Relaxed structures: Sr2HfFeO6

In Sr2HfFeO6, the spins of the Fe atoms were started parallel, alternating in sign from one plane of Fe to the next, or absent. The atoms, the lattice and the sizes of the moments relaxed in each state.

Sr2HfFeO6 (Fm-3m), spins ferromagnetic, unstable to distortion according to a learned potential, relaxed in PBE (Quantum ESPRESSO):
{"group": "Fm-3m", "cell": {"a": 7.908}, "sites": [["Fe", "4a", 0, 0, 0], ["Hf", "4b", 0, 0, 0.5], ["O", "24e", 0, 0, 0.2394], ["Sr", "8c", 0.25, 0.25, 0.25]]}

Sr2HfFeO6 (Fm-3m), spins ferromagnetic, unstable to distortion according to a learned potential, relaxed in revPBE (our DFT code):
{"group": "Fm-3m", "cell": {"a": 7.966}, "sites": [["Fe", "4a", 0, 0, 0], ["Hf", "4b", 0, 0, 0.5], ["O", "24e", 0, 0, 0.2394], ["Sr", "8c", 0.25, 0.25, 0.25]]}

Sr2HfFeO6 (Fm-3m), spins ferromagnetic, unstable to distortion according to a learned potential, relaxed in r2SCAN (VASP):
{"group": "Fm-3m", "cell": {"a": 7.844}, "sites": [["Fe", "4a", 0, 0, 0], ["Hf", "4b", 0, 0, 0.5], ["O", "24e", 0, 0, 0.2397], ["Sr", "8c", 0.25, 0.25, 0.25]]}

Sr2HfFeO6 (started in Fm-3m), spins alternating (111) planes, relaxed in PBE (Quantum ESPRESSO):
{"group": "R-3m", "cell": {"a": 5.591, "c": 13.707}, "sites": [["Fe", "3a", 0, 0, 0], ["Hf", "3b", 0, 0, 0.5], ["O", "18h", 0.0138, 0.5069, 0.7464], ["Sr", "6c", 0, 0, 0.2502]]}

Sr2HfFeO6 (Fm-3m), no spin, relaxed in PBE (Quantum ESPRESSO):
{"group": "Fm-3m", "cell": {"a": 7.903}, "sites": [["Fe", "4a", 0, 0, 0], ["Hf", "4b", 0, 0, 0.5], ["O", "24e", 0, 0, 0.2394], ["Sr", "8c", 0.25, 0.25, 0.25]]}

Sr2HfFeO6 (Fm-3m), no spin, relaxed in revPBE (our DFT code):
{"group": "Fm-3m", "cell": {"a": 7.962}, "sites": [["Fe", "4a", 0, 0, 0], ["Hf", "4b", 0, 0, 0.5], ["O", "24e", 0, 0, 0.2395], ["Sr", "8c", 0.25, 0.25, 0.25]]}

Sr2HfFeO6 (Fm-3m), no spin, relaxed in r2SCAN (VASP):
{"group": "Fm-3m", "cell": {"a": 7.842}, "sites": [["Fe", "4a", 0, 0, 0], ["Hf", "4b", 0, 0, 0.5], ["O", "24e", 0, 0, 0.2398], ["Sr", "8c", 0.25, 0.25, 0.25]]}
